Relaxed structures: Zr2Ni2In

Films of Zr2Ni2In with (110) faces were cut to different thicknesses. Each has the bulk's composition, and bare surfaces. Indices refer to the conventional cell of the ordered crystal (Cmmm). The in-plane lattice was held at the bulk's, and all atoms relaxed.

Zr2Ni2In (Cmmm), relaxed in PBEsol:
{"group": "Cmmm", "cell": {"a": 3.909, "b": 13.393, "c": 3.287}, "sites": [["In", "2c", 0, 0.5, 0.5], ["Ni", "4j", 0, 0.3046, 0.5], ["Zr", "4i", 0, 0.1435, 0]]}

Zr2Ni2In (Cmmm), relaxed in r2SCAN+rVV10:
{"group": "Cmmm", "cell": {"a": 3.916, "b": 13.462, "c": 3.307}, "sites": [["In", "2c", 0, 0.5, 0.5], ["Ni", "4j", 0, 0.3049, 0.5], ["Zr", "4i", 0, 0.1439, 0]]}

The (110) surface of Zr2Ni2In (Cmmm), 3.8 Å film, relaxed in r2SCAN:
5
Lattice="3.3208 0 0 0 7.0355 0 0 0 15.6752" pbc="T T F"
Zr 0 5.16 6.788
Ni 1.66 3.089 7.014
In 1.66 0.552 7.838
Ni 1.66 5.051 8.661
Zr 0 2.979 8.888

The (110) surface of Zr2Ni2In (Cmmm), 3.8 Å film, relaxed in PBEsol:
5
Lattice="3.2864 0 0 0 6.9751 0 0 0 15.6752" pbc="T T F"
Zr 0 5.128 6.797
Ni 1.643 3.067 7.006
In 1.643 0.547 7.838
Ni 1.643 5.002 8.669
Zr 0 2.942 8.879

The (110) surface of Zr2Ni2In (Cmmm), 3.8 Å film, relaxed in r2SCAN+rVV10:
5
Lattice="3.3066 0 0 0 7.0088 0 0 0 15.6752" pbc="T T F"
Zr 0 5.138 6.776
Ni 1.653 3.077 7.018
In 1.653 0.55 7.838
Ni 1.653 5.032 8.658
Zr 0 2.971 8.899

The (110) surface of Zr2Ni2In (Cmmm), 7.5 Å film, relaxed in r2SCAN:
10
Lattice="3.3208 0 0 0 7.0355 0 0 0 19.4291" pbc="T T F"
Zr 0 5.093 6.718
Ni 1.66 3.116 7.107
In 1.66 0.571 7.689
Ni 1.66 5.058 8.588
Zr 0 2.902 9.16
Zr 0 6.341 10.27
Ni 1.66 4.185 10.841
In 1.66 1.637 11.74
Ni 1.66 6.127 12.322
Zr 0 4.15 12.711

The (110) surface of Zr2Ni2In (Cmmm), 7.5 Å film, relaxed in PBEsol:
10
Lattice="3.2864 0 0 0 6.9751 0 0 0 19.4291" pbc="T T F"
Zr 0 5.04 6.725
Ni 1.643 3.082 7.118
In 1.643 0.557 7.71
Ni 1.643 5.009 8.594
Zr 0 2.864 9.167
Zr 0 6.3 10.262
Ni 1.643 4.155 10.835
In 1.643 1.632 11.719
Ni 1.643 6.082 12.311
Zr 0 4.124 12.704

The (110) surface of Zr2Ni2In (Cmmm), 7.5 Å film, relaxed in r2SCAN+rVV10:
10
Lattice="3.3066 0 0 0 7.0088 0 0 0 19.4291" pbc="T T F"
Zr 0 5.073 6.711
Ni 1.653 3.101 7.106
In 1.653 0.567 7.703
Ni 1.653 5.037 8.588
Zr 0 2.89 9.162
Zr 0 6.318 10.267
Ni 1.653 4.171 10.841
In 1.653 1.633 11.726
Ni 1.653 6.107 12.323
Zr 0 4.135 12.718

The (110) surface of Zr2Ni2In (Cmmm), 11.3 Å film, relaxed in r2SCAN:
15
Lattice="3.3208 0 0 0 7.0355 0 0 0 23.183" pbc="T T F"
Zr 0 5.067 6.682
Ni 1.66 3.107 7.082
In 1.66 0.563 7.632
Ni 1.66 5.06 8.559
Zr 0 2.926 9.176
Zr 0 6.303 10.264
Ni 1.66 4.2 10.838
In 1.66 1.656 11.592
Ni 1.66 6.146 12.345
Zr 0 4.044 12.919
Zr 0 0.385 14.007
Ni 1.66 5.287 14.624
In 1.66 2.748 15.551
Ni 1.66 0.205 16.101
Zr 0 5.28 16.501

The (110) surface of Zr2Ni2In (Cmmm), 11.3 Å film, relaxed in PBEsol:
15
Lattice="3.2864 0 0 0 6.9751 0 0 0 23.183" pbc="T T F"
Zr 0 5.018 6.7
Ni 1.643 3.072 7.103
In 1.643 0.55 7.683
Ni 1.643 5.008 8.577
Zr 0 2.888 9.19
Zr 0 6.258 10.268
Ni 1.643 4.165 10.842
In 1.643 1.641 11.592
Ni 1.643 6.093 12.341
Zr 0 4 12.915
Zr 0 0.394 13.993
Ni 1.643 5.25 14.606
In 1.643 2.732 15.5
Ni 1.643 0.211 16.08
Zr 0 5.24 16.483

The (110) surface of Zr2Ni2In (Cmmm), 11.3 Å film, relaxed in r2SCAN+rVV10:
15
Lattice="3.3066 0 0 0 7.0088 0 0 0 23.183" pbc="T T F"
Zr 0 5.048 6.682
Ni 1.653 3.09 7.087
In 1.653 0.558 7.656
Ni 1.653 5.037 8.565
Zr 0 2.908 9.184
Zr 0 6.285 10.264
Ni 1.653 4.184 10.84
In 1.653 1.649 11.592
Ni 1.653 6.124 12.343
Zr 0 4.023 12.919
Zr 0 0.39 13.999
Ni 1.653 5.271 14.618
In 1.653 2.74 15.527
Ni 1.653 0.209 16.096
Zr 0 5.26 16.501

The (110) surface of Zr2Ni2In (Cmmm), 15.0 Å film, relaxed in r2SCAN:
20
Lattice="3.3208 0 0 0 7.0355 0 0 0 26.9369" pbc="T T F"
Zr 0 5.072 6.669
Ni 1.66 3.112 7.075
In 1.66 0.567 7.662
Ni 1.66 5.061 8.548
Zr 0 2.925 9.16
Zr 0 6.297 10.249
Ni 1.66 4.184 10.819
In 1.66 1.66 11.609
Ni 1.66 6.147 12.311
Zr 0 4.087 12.911
Zr 0 0.328 14.026
Ni 1.66 5.304 14.626
In 1.66 2.756 15.328
Ni 1.66 0.231 16.118
Zr 0 5.153 16.688
Zr 0 1.49 17.777
Ni 1.66 6.389 18.389
In 1.66 3.848 19.275
Ni 1.66 1.303 19.862
Zr 0 6.378 20.268

The (110) surface of Zr2Ni2In (Cmmm), 15.0 Å film, relaxed in PBEsol:
20
Lattice="3.2864 0 0 0 6.9751 0 0 0 26.9369" pbc="T T F"
Zr 0 5.013 6.699
Ni 1.643 3.068 7.107
In 1.643 0.547 7.705
Ni 1.643 5.004 8.576
Zr 0 2.881 9.187
Zr 0 6.251 10.262
Ni 1.643 4.147 10.833
In 1.643 1.642 11.618
Ni 1.643 6.089 12.319
Zr 0 4.041 12.919
Zr 0 0.336 14.018
Ni 1.643 5.263 14.618
In 1.643 2.735 15.319
Ni 1.643 0.23 16.104
Zr 0 5.101 16.675
Zr 0 1.496 17.75
Ni 1.643 6.349 18.361
In 1.643 3.831 19.232
Ni 1.643 1.309 19.83
Zr 0 6.339 20.238

The (110) surface of Zr2Ni2In (Cmmm), 15.0 Å film, relaxed in r2SCAN+rVV10:
20
Lattice="3.3066 0 0 0 7.0088 0 0 0 26.9369" pbc="T T F"
Zr 0 5.048 6.675
Ni 1.653 3.092 7.087
In 1.653 0.559 7.68
Ni 1.653 5.037 8.56
Zr 0 2.906 9.175
Zr 0 6.279 10.254
Ni 1.653 4.167 10.826
In 1.653 1.653 11.615
Ni 1.653 6.124 12.314
Zr 0 4.065 12.915
Zr 0 0.333 14.022
Ni 1.653 5.283 14.623
In 1.653 2.746 15.322
Ni 1.653 0.231 16.111
Zr 0 5.128 16.683
Zr 0 1.493 17.762
Ni 1.653 6.37 18.377
In 1.653 3.839 19.257
Ni 1.653 1.306 19.85
Zr 0 6.359 20.262
